Computed properties of Ta2TiFe3As3 (Amm2)

This crystal was derived from NbMnAs (P-62m) by replacing Mn by Fe, then replacing Nb by Ti, then replacing 66.7% of the Ti by Ta in an ordered pattern.

Our DFT code relaxed the cell in PBEsol, with our DFT code's soft PAW datasets, plane waves to 420 eV, Gaussian smearing of 0.1 eV. That geometry also served for MGGAC (VASP). A copy was also relaxed with the machine-learned potential PET-OMat-S.

Computing times, on virtual CPUs of a shared AMD EPYC server
Method | k-points | One run
PBEsol (our DFT code) | 6×6×8 | 2.6 min on 1 CPU
MGGAC (VASP) | 6×6×8 | not given
r2SCAN (VASP) | 6×6×8 | not given
PET-OMat-S | n/a | under 1 s on 1 CPU
PBEsol+DMFT (w2dynamics) | 10×6×6 | not given
One run is the wall time to compute the 9-atom cell from scratch, at fixed geometry with those k-points, plus any analysis of its bands, orbitals and charges, which differs between methods. DMFT's k-points and times are for primitive cells, which can have fewer atoms, and one run covers its bands and all the iterations of its loop.

MGGAC is a meta-GGA whose exchange comes from a model hole and depends on the kinetic energy density alone. The density of states is a broadened average over interpolated bands, and can be 20% or more from the value at the Fermi level itself. The spins were started parallel, and another order may lie lower.

The crystal is orthorhombic (Amm2). Its primitive cell in extended XYZ format, in Å:
9
Lattice="6.1483 -0.0089 0 -3.0818 5.3201 0 0 0 3.6961" pbc="T T T"
Fe 4.632 0.021 1.848
Fe 0.745 1.291 1.848
Fe -2.298 4.022 1.848
As 3.045 5.274 0
As 0.045 3.538 1.848
As 3.041 1.808 1.848
Ta 2.557 -0.002 0
Ta -1.28 2.213 0
Ti 1.778 3.08 0

At 0 K, PET-OMat-S finds no imaginary vibration in a supercell of 72 atoms. Its PBEsol energy of mixing from TiFeAs and TaFeAs in the P-62m structure is −8 meV/atom.

Property | PBEsol | PET-OMat-S | MGGAC
Formation energy (eV/atom) | −0.537 | −0.429 | n/a
Spin moment per atom (μB) | 0.09 | n/a | 0.62
Volume per atom (Å³) | 13.42 | 13.90 | n/a
Bulk modulus (GPa) | n/a | 189 | n/a
Density of states within 0.4 eV of E_F (states/eV per atom) | 0.84 | n/a | 0.64

It has no band gap in PBEsol. The hybrid HSE06 in our DFT code has no result, as it relaxes the crystal to another structure. The hybrid HSE06 in the program VASP has no result, as it failed a test of convergence. Dynamical mean-field theory (PBEsol+DMFT in w2dynamics; U = 6.6 eV and J = 0.82 eV on Fe d; U = 3.7 eV and J = 0.57 eV on Ti d; a static U of 2 eV on As p) describes the paramagnet at 600 K. Such results depend on U and J, and some true Mott insulators stay metals. The paramagnet is a Fermi liquid. It has a mass enhancement of 1.7 and no large unscreened d moment.